Relaxed structures: TiSSe

In TiSSe, one Se atom in 12 (site 3 of 3) was replaced by Cl, Br or Bi. All runs used one cell of 36 atoms, in which the atoms and the lattice relaxed.

Cl substituting for Se (site 3 of 3) in TiSSe (P3m1), 1 in 12, relaxed in PBE+D3(BJ) (VASP):
{"group": "P3m1", "cell": {"a": 6.829, "c": 17.27}, "sites": [["Cl", "1a", 0, 0, 0.591], ["S", "1a", 0, 0, 0.2454], ["S", "1a", 0, 0, 0.9131], ["S", "1b", "1/3", "2/3", 0.7582], ["S", "3d", 0.3311, 0.1656, 0.7564], ["S", "3d", 0.5, 0, 0.913], ["S", "3d", 0.5003, 0.0007, 0.2458], ["Se", "1b", "1/3", "2/3", 0.0859], ["Se", "1b", "1/3", "2/3", 0.4184], ["Se", "3d", 0.0017, 0.5009, 0.5837], ["Se", "3d", 0.3325, 0.1662, 0.4188], ["Se", "3d", 0.3334, 0.1667, 0.0858], ["Ti", "1c", "2/3", "1/3", 0.3251], ["Ti", "1c", "2/3", "1/3", 0.6777], ["Ti", "1c", "2/3", "1/3", 0.9918], ["Ti", "3d", 0.1666, 0.3332, 0.9919], ["Ti", "3d", 0.1668, 0.3335, 0.3244], ["Ti", "3d", 0.17, 0.3401, 0.6779]]}

Br substituting for Se (site 3 of 3) in TiSSe (P3m1), 1 in 12, relaxed in PBE+D3(BJ) (VASP):
{"group": "P3m1", "cell": {"a": 6.842, "c": 17.323}, "sites": [["Br", "1a", 0, 0, 0.5833], ["S", "1a", 0, 0, 0.2452], ["S", "1a", 0, 0, 0.9137], ["S", "1b", "1/3", "2/3", 0.7601], ["S", "3d", 0.0001, 0.5001, 0.2451], ["S", "3d", 0.3306, 0.1653, 0.7572], ["S", "3d", 0.5, 0.0001, 0.9137], ["Se", "1b", "1/3", "2/3", 0.0856], ["Se", "1b", "1/3", "2/3", 0.4175], ["Se", "3d", 0.0014, 0.5007, 0.5856], ["Se", "3d", 0.3334, 0.1667, 0.0857], ["Se", "3d", 0.3342, 0.1671, 0.4173], ["Ti", "1c", "2/3", "1/3", 0.3234], ["Ti", "1c", "2/3", "1/3", 0.6793], ["Ti", "1c", "2/3", "1/3", 0.9921], ["Ti", "3d", 0.1666, 0.3332, 0.9921], ["Ti", "3d", 0.1668, 0.3335, 0.3237], ["Ti", "3d", 0.1711, 0.3422, 0.6796]]}

Bi substituting for Se (site 3 of 3) in TiSSe (P3m1), 1 in 12, relaxed in PBE+D3(BJ) (VASP):
{"group": "P3m1", "cell": {"a": 6.822, "c": 17.433}, "sites": [["Bi", "1a", 0, 0, 0.5608], ["S", "1a", 0, 0, 0.2444], ["S", "1a", 0, 0, 0.9151], ["S", "1b", "1/3", "2/3", 0.7646], ["S", "3d", 0.0009, 0.5004, 0.2432], ["S", "3d", 0.3316, 0.1658, 0.7588], ["S", "3d", 0.5002, 0.0005, 0.9152], ["Se", "1b", "1/3", "2/3", 0.0863], ["Se", "1b", "1/3", "2/3", 0.4161], ["Se", "3d", 0.3331, 0.1665, 0.0865], ["Se", "3d", 0.3352, 0.1676, 0.415], ["Se", "3d", 0.5007, 0.0015, 0.5868], ["Ti", "1c", "2/3", "1/3", 0.3208], ["Ti", "1c", "2/3", "1/3", 0.6811], ["Ti", "1c", "2/3", "1/3", 0.9937], ["Ti", "3d", 0.1666, 0.3333, 0.9933], ["Ti", "3d", 0.1668, 0.3336, 0.3222], ["Ti", "3d", 0.1722, 0.3443, 0.6847]]}
